Relaxed structures: MgGeO3

In MgGeO3, every Mg atom was replaced by Zn or Sn. Each began in the structure of MgGeO3, and the atoms and the lattice relaxed within its symmetry.

MgGeO3 (Cmcm), relaxed in TM (VASP):
{"group": "Cmcm", "cell": {"a": 2.818, "b": 9.368, "c": 6.943}, "sites": [["Ge", "4a", 0, 0, 0], ["Mg", "4c", 0, 0.2591, 0.75], ["O", "4c", 0, 0.084, 0.25], ["O", "8f", 0, 0.3671, 0.0601]]}

MgGeO3 (Cmcm), relaxed in optB88-vdW (SIESTA):
{"group": "Cmcm", "cell": {"a": 2.874, "b": 9.504, "c": 7.036}, "sites": [["Ge", "4a", 0, 0, 0], ["Mg", "4c", 0, 0.262, 0.75], ["O", "4c", 0, 0.0853, 0.25], ["O", "8f", 0, 0.3665, 0.0589]]}

ZnGeO3 (Cmcm), unstable to distortion according to a learned potential, relaxed in HSE06 (VASP) (doubtful: two programs disagree under PBEsol):
{"group": "Cmcm", "cell": {"a": 2.806, "b": 9.449, "c": 7.022}, "sites": [["Ge", "4a", 0, 0, 0], ["O", "4c", 0, 0.082, 0.25], ["O", "8f", 0, 0.3726, 0.0597], ["Zn", "4c", 0, 0.2615, 0.75]]}

ZnGeO3 (Cmcm), unstable to distortion according to a learned potential, relaxed in PBEsol (GPAW) (doubtful: two programs disagree under PBEsol):
{"group": "Cmcm", "cell": {"a": 2.817, "b": 9.432, "c": 7.04}, "sites": [["Ge", "4a", 0, 0, 0], ["O", "4c", 0, 0.0839, 0.25], ["O", "8f", 0, 0.3699, 0.0598], ["Zn", "4c", 0, 0.2609, 0.75]]}

ZnGeO3 (Cmcm), unstable to distortion according to a learned potential, relaxed in r2SCAN (VASP) (doubtful: two programs disagree under PBEsol):
{"group": "Cmcm", "cell": {"a": 2.812, "b": 9.434, "c": 7.033}, "sites": [["Ge", "4a", 0, 0, 0], ["O", "4c", 0, 0.0828, 0.25], ["O", "8f", 0, 0.3714, 0.06], ["Zn", "4c", 0, 0.261, 0.75]]}

ZnGeO3 (Cmcm), unstable to distortion according to a learned potential, relaxed in optB88-vdW (SIESTA):
{"group": "Cmcm", "cell": {"a": 2.876, "b": 9.572, "c": 7.132}, "sites": [["Ge", "4a", 0, 0, 0], ["O", "4c", 0, 0.0839, 0.25], ["O", "8f", 0, 0.3688, 0.058], ["Zn", "4c", 0, 0.264, 0.75]]}

SnGeO3 (Cmcm), relaxed in PBEsol (GPAW):
{"group": "Cmcm", "cell": {"a": 2.911, "b": 11.445, "c": 7.552}, "sites": [["Ge", "4a", 0, 0, 0], ["O", "4c", 0, 0.0461, 0.25], ["O", "8f", 0, 0.391, 0.0243], ["Sn", "4c", 0, 0.3029, 0.75]]}

SnGeO3 (Cmcm), relaxed in r2SCAN (VASP):
{"group": "Cmcm", "cell": {"a": 2.902, "b": 11.863, "c": 7.525}, "sites": [["Ge", "4a", 0, 0, 0], ["O", "4c", 0, 0.0428, 0.25], ["O", "8f", 0, 0.3955, 0.0217], ["Sn", "4c", 0, 0.3111, 0.75]]}

SnGeO3 (Cmcm), relaxed in TM (VASP):
{"group": "Cmcm", "cell": {"a": 2.909, "b": 11.322, "c": 7.556}, "sites": [["Ge", "4a", 0, 0, 0], ["O", "4c", 0, 0.0456, 0.25], ["O", "8f", 0, 0.3895, 0.0253], ["Sn", "4c", 0, 0.2982, 0.75]]}

SnGeO3 (Cmcm), relaxed in optB88-vdW (SIESTA) (doubtful: it relaxed to a cell whose proportions differ from the given one's by over 8%):
{"group": "Cmcm", "cell": {"a": 2.998, "b": 11.218, "c": 7.679}, "sites": [["Ge", "4a", 0, 0, 0], ["O", "4c", 0, 0.0525, 0.25], ["O", "8f", 0, 0.3869, 0.0303], ["Sn", "4c", 0, 0.29, 0.75]]}
